Relaxed structures: MnPt3

In MnPt3, one Mn atom in 8 was replaced by Mg or Ni. All runs used one cell of 32 atoms, in which the atoms and the lattice relaxed.

Mg substituting for Mn in MnPt3 (Pm-3m), 1 in 8, spin-polarized, relaxed in PBEsol:
{"group": "Pm-3m", "cell": {"a": 7.75}, "sites": [["Mg", "1a", 0, 0, 0], ["Mn", "1b", 0.5, 0.5, 0.5], ["Mn", "3c", 0, 0.5, 0.5], ["Mn", "3d", 0, 0, 0.5], ["Pt", "12i", 0, 0.2516, 0.2516], ["Pt", "12j", 0.2503, 0.2503, 0.5]]}

Ni substituting for Mn in MnPt3 (Pm-3m), 1 in 8, spin-polarized, relaxed in PBEsol:
{"group": "Pm-3m", "cell": {"a": 7.733}, "sites": [["Mn", "1b", 0.5, 0.5, 0.5], ["Mn", "3c", 0, 0.5, 0.5], ["Mn", "3d", 0, 0, 0.5], ["Ni", "1a", 0, 0, 0], ["Pt", "12i", 0, 0.249, 0.249], ["Pt", "12j", 0.2497, 0.2497, 0.5]]}
